Relaxed structures: WMo7N8

One point defect at a time was put into WMo7N8: Mo vacancy (site 3 of 5); Mo vacancy (site 4 of 5). The perfect cell has 32 atoms. Its lattice was held, and the atoms relaxed.

A neutral Mo vacancy (site 3 of 5) in WMo7N8 (Cm), 32-atom cell, relaxed in PBE (VASP):
31
Lattice="0 -5.742 0 4.9926 2.871 -0.0013 -0.003 0 11.346" pbc="T T T"
Mo 2.403 -1.356 0.044
Mo 0.103 0 0.045
Mo 2.403 1.356 0.044
N 4.164 -1.448 1.401
N 4.164 1.448 1.401
N 1.69 -2.871 1.488
N 1.653 0 1.548
W 4.9 0 2.762
Mo 4.875 -2.871 2.861
Mo 2.592 -1.468 2.861
Mo 2.592 1.468 2.861
N 0.827 -4.292 4.232
N 0.827 -1.45 4.232
N 3.348 0 4.32
N 3.317 -2.871 4.397
Mo 0.075 -2.871 5.745
Mo 2.405 -1.37 5.706
Mo 0.107 0 5.71
Mo 2.405 1.37 5.706
N 4.17 -1.42 7.114
N 4.17 1.42 7.114
N 1.649 -2.871 7.168
N 1.656 0 7.236
Mo 2.553 -4.248 8.566
Mo 4.896 -2.871 8.562
Mo 2.553 -1.494 8.566
W 4.925 0 8.721
N 0.83 -4.293 9.959
N 0.83 -1.449 9.959
N 3.328 0 10.015
N 3.32 -2.871 10.086

A neutral Mo vacancy (site 4 of 5) in WMo7N8 (Cm), 32-atom cell, relaxed in PBE (VASP):
31
Lattice="0 -5.742 0 4.9926 2.871 -0.0013 -0.003 0 11.346" pbc="T T T"
Mo 2.432 -4.245 0.057
Mo 0.099 -2.871 0.054
Mo 2.432 -1.497 0.057
Mo 0.079 0 0.198
N 4.169 -1.43 1.461
N 1.678 0 1.5
N 4.169 1.43 1.461
N 1.661 -2.871 1.585
Mo 2.587 -1.344 2.879
W 4.883 0 2.877
Mo 2.587 1.344 2.879
N 0.832 -4.27 4.229
N 0.832 -1.472 4.229
N 3.282 -2.871 4.311
N 3.337 0 4.394
Mo 0.088 0 5.617
Mo 2.391 -4.236 5.693
Mo 0.121 -2.871 5.696
Mo 2.391 -1.506 5.693
N 4.163 -1.433 7.082
N 1.648 0 7.144
N 4.163 1.433 7.082
N 1.651 -2.871 7.25
Mo 2.575 -1.353 8.542
W 4.881 0 8.545
Mo 2.575 1.353 8.542
Mo 4.918 -2.871 8.583
N 0.824 -4.3 9.936
N 0.824 -1.442 9.936
N 3.331 -2.871 9.991
N 3.34 0 10.077
